Relaxed structures: ZnIn2GeO6

One point defect at a time was put into ZnIn2GeO6: In-on-Zn antisite; In-on-Ge antisite. The perfect cell has 40 atoms. Its lattice was held, and the atoms relaxed.

A neutral In-on-Zn antisite in ZnIn2GeO6 (R-3), 40-atom cell, relaxed in PBE (VASP):
{"group": "R-3", "cell": {"a": 10.841, "c": 13.695}, "sites": [["Ge", "3a", 0, 0, 0], ["Ge", "9e", 0, 0.5, 0], ["In", "3b", 0, 0, 0.5], ["In", "6c", 0, 0, 0.2221], ["In", "18f", 0.0084, 0.504, 0.7779], ["O", "18f", 0.0128, 0.3674, 0.9129], ["O", "18f", 0.0183, 0.8173, 0.2467], ["O", "18f", 0.0228, 0.8701, 0.9159], ["O", "18f", 0.0254, 0.1806, 0.414], ["Zn", "9d", 0, 0.5, 0.5]]}

A neutral In-on-Ge antisite in ZnIn2GeO6 (R-3), 40-atom cell, spin-polarized, relaxed in PBE (VASP):
{"group": "R-3", "cell": {"a": 10.841, "c": 13.695}, "sites": [["Ge", "9e", 0, 0.5, 0], ["In", "3a", 0, 0, 0], ["In", "6c", 0, 0, 0.2234], ["In", "18f", 0.0028, 0.5028, 0.2182], ["O", "18f", 0.0128, 0.3611, 0.9192], ["O", "18f", 0.0201, 0.8197, 0.2489], ["O", "18f", 0.0217, 0.8575, 0.9047], ["O", "18f", 0.0344, 0.1831, 0.4192], ["Zn", "3b", 0, 0, 0.5], ["Zn", "9d", 0, 0.5, 0.5]]}
